Relaxed structures: Ga2Al5Sb7

Biaxial strain was applied to Ga2Al5Sb7 in the (0001) plane. Positive strain is tensile. Indices refer to the conventional cell of the ordered crystal (R3m). On the cubic axes of the simpler crystal in which Al and Ga aren't told apart, (0001) is of the type {111}. The atoms and the rest of the lattice relaxed, so that the only stress is the imposed one.

Ga2Al5Sb7 (R3m), relaxed in PBEsol (VASP):
{"group": "R3m", "cell": {"a": 4.354, "c": 74.512}, "sites": [["Al", "3a", 0, 0, 0], ["Al", "3a", 0, 0, 0.2855], ["Al", "3a", 0, 0, 0.429], ["Al", "3a", 0, 0, 0.5711], ["Al", "3a", 0, 0, 0.7145], ["Ga", "3a", 0, 0, 0.1431], ["Ga", "3a", 0, 0, 0.8569], ["Sb", "3a", 0, 0, 0.1076], ["Sb", "3a", 0, 0, 0.2497], ["Sb", "3a", 0, 0, 0.3931], ["Sb", "3a", 0, 0, 0.5353], ["Sb", "3a", 0, 0, 0.6786], ["Sb", "3a", 0, 0, 0.8214], ["Sb", "3a", 0, 0, 0.9642]]}

Ga2Al5Sb7 (R3m), -1% biaxial strain in the (0001) plane, relaxed in r2SCAN (VASP):
{"group": "R3m", "cell": {"a": 4.321, "c": 75.116}, "sites": [["Al", "3a", 0, 0, 0.0001], ["Al", "3a", 0, 0, 0.2856], ["Al", "3a", 0, 0, 0.429], ["Al", "3a", 0, 0, 0.5712], ["Al", "3a", 0, 0, 0.7145], ["Ga", "3a", 0, 0, 0.1432], ["Ga", "3a", 0, 0, 0.857], ["Sb", "3a", 0, 0, 0.0357], ["Sb", "3a", 0, 0, 0.1785], ["Sb", "3a", 0, 0, 0.3212], ["Sb", "3a", 0, 0, 0.4646], ["Sb", "3a", 0, 0, 0.6068], ["Sb", "3a", 0, 0, 0.7502], ["Sb", "3a", 0, 0, 0.8924]]}

Ga2Al5Sb7 (R3m), -1% biaxial strain in the (0001) plane, relaxed in PBEsol (VASP):
{"group": "R3m", "cell": {"a": 4.31, "c": 74.926}, "sites": [["Al", "3a", 0, 0, 0.2854], ["Al", "3a", 0, 0, 0.4289], ["Al", "3a", 0, 0, 0.5709], ["Al", "3a", 0, 0, 0.7144], ["Al", "3a", 0, 0, 0.9999], ["Ga", "3a", 0, 0, 0.143], ["Ga", "3a", 0, 0, 0.8568], ["Sb", "3a", 0, 0, 0.1077], ["Sb", "3a", 0, 0, 0.2498], ["Sb", "3a", 0, 0, 0.3933], ["Sb", "3a", 0, 0, 0.5353], ["Sb", "3a", 0, 0, 0.6788], ["Sb", "3a", 0, 0, 0.8215], ["Sb", "3a", 0, 0, 0.9643]]}

Ga2Al5Sb7 (R3m), +1% biaxial strain in the (0001) plane, relaxed in r2SCAN (VASP):
{"group": "R3m", "cell": {"a": 4.409, "c": 74.378}, "sites": [["Al", "3a", 0, 0, 0.2855], ["Al", "3a", 0, 0, 0.4287], ["Al", "3a", 0, 0, 0.571], ["Al", "3a", 0, 0, 0.7143], ["Al", "3a", 0, 0, 0.9999], ["Ga", "3a", 0, 0, 0.1429], ["Ga", "3a", 0, 0, 0.8569], ["Sb", "3a", 0, 0, 0.0359], ["Sb", "3a", 0, 0, 0.1787], ["Sb", "3a", 0, 0, 0.3215], ["Sb", "3a", 0, 0, 0.4647], ["Sb", "3a", 0, 0, 0.6071], ["Sb", "3a", 0, 0, 0.7503], ["Sb", "3a", 0, 0, 0.8927]]}

Ga2Al5Sb7 (R3m), +1% biaxial strain in the (0001) plane, relaxed in PBEsol (VASP):
{"group": "R3m", "cell": {"a": 4.397, "c": 74.11}, "sites": [["Al", "3a", 0, 0, 0.2854], ["Al", "3a", 0, 0, 0.4288], ["Al", "3a", 0, 0, 0.5709], ["Al", "3a", 0, 0, 0.7143], ["Al", "3a", 0, 0, 0.9999], ["Ga", "3a", 0, 0, 0.143], ["Ga", "3a", 0, 0, 0.8568], ["Sb", "3a", 0, 0, 0.0359], ["Sb", "3a", 0, 0, 0.1787], ["Sb", "3a", 0, 0, 0.3215], ["Sb", "3a", 0, 0, 0.4648], ["Sb", "3a", 0, 0, 0.607], ["Sb", "3a", 0, 0, 0.7504], ["Sb", "3a", 0, 0, 0.8926]]}

Ga2Al5Sb7 (R3m), +2% biaxial strain in the (0001) plane, relaxed in r2SCAN (VASP):
{"group": "R3m", "cell": {"a": 4.452, "c": 74.029}, "sites": [["Al", "3a", 0, 0, 0.2854], ["Al", "3a", 0, 0, 0.4286], ["Al", "3a", 0, 0, 0.5709], ["Al", "3a", 0, 0, 0.7142], ["Al", "3a", 0, 0, 0.9998], ["Ga", "3a", 0, 0, 0.1428], ["Ga", "3a", 0, 0, 0.8568], ["Sb", "3a", 0, 0, 0.036], ["Sb", "3a", 0, 0, 0.1787], ["Sb", "3a", 0, 0, 0.3216], ["Sb", "3a", 0, 0, 0.4648], ["Sb", "3a", 0, 0, 0.6072], ["Sb", "3a", 0, 0, 0.7504], ["Sb", "3a", 0, 0, 0.8928]]}

Ga2Al5Sb7 (R3m), +2% biaxial strain in the (0001) plane, relaxed in PBEsol (VASP):
{"group": "R3m", "cell": {"a": 4.441, "c": 73.723}, "sites": [["Al", "3a", 0, 0, 0.2853], ["Al", "3a", 0, 0, 0.4286], ["Al", "3a", 0, 0, 0.5709], ["Al", "3a", 0, 0, 0.7142], ["Al", "3a", 0, 0, 0.9998], ["Ga", "3a", 0, 0, 0.1428], ["Ga", "3a", 0, 0, 0.8567], ["Sb", "3a", 0, 0, 0.036], ["Sb", "3a", 0, 0, 0.1787], ["Sb", "3a", 0, 0, 0.3216], ["Sb", "3a", 0, 0, 0.4649], ["Sb", "3a", 0, 0, 0.6072], ["Sb", "3a", 0, 0, 0.7505], ["Sb", "3a", 0, 0, 0.8927]]}

Ga2Al5Sb7 (R3m), +2% biaxial strain in the (0001) plane, other dimensions held, relaxed in r2SCAN (VASP):
{"group": "R3m", "cell": {"a": 4.452, "c": 74.741}, "sites": [["Al", "3a", 0, 0, 0.2855], ["Al", "3a", 0, 0, 0.4287], ["Al", "3a", 0, 0, 0.571], ["Al", "3a", 0, 0, 0.7143], ["Al", "3a", 0, 0, 0.9999], ["Ga", "3a", 0, 0, 0.1429], ["Ga", "3a", 0, 0, 0.8569], ["Sb", "3a", 0, 0, 0.0359], ["Sb", "3a", 0, 0, 0.1787], ["Sb", "3a", 0, 0, 0.3215], ["Sb", "3a", 0, 0, 0.4647], ["Sb", "3a", 0, 0, 0.6071], ["Sb", "3a", 0, 0, 0.7503], ["Sb", "3a", 0, 0, 0.8928]]}

Ga2Al5Sb7 (R3m), +2% biaxial strain in the (0001) plane, other dimensions held, relaxed in PBEsol (VASP):
{"group": "R3m", "cell": {"a": 4.441, "c": 74.511}, "sites": [["Al", "3a", 0, 0, 0.2854], ["Al", "3a", 0, 0, 0.4287], ["Al", "3a", 0, 0, 0.5709], ["Al", "3a", 0, 0, 0.7143], ["Al", "3a", 0, 0, 0.9999], ["Ga", "3a", 0, 0, 0.1429], ["Ga", "3a", 0, 0, 0.8568], ["Sb", "3a", 0, 0, 0.036], ["Sb", "3a", 0, 0, 0.1787], ["Sb", "3a", 0, 0, 0.3215], ["Sb", "3a", 0, 0, 0.4648], ["Sb", "3a", 0, 0, 0.6071], ["Sb", "3a", 0, 0, 0.7504], ["Sb", "3a", 0, 0, 0.8927]]}
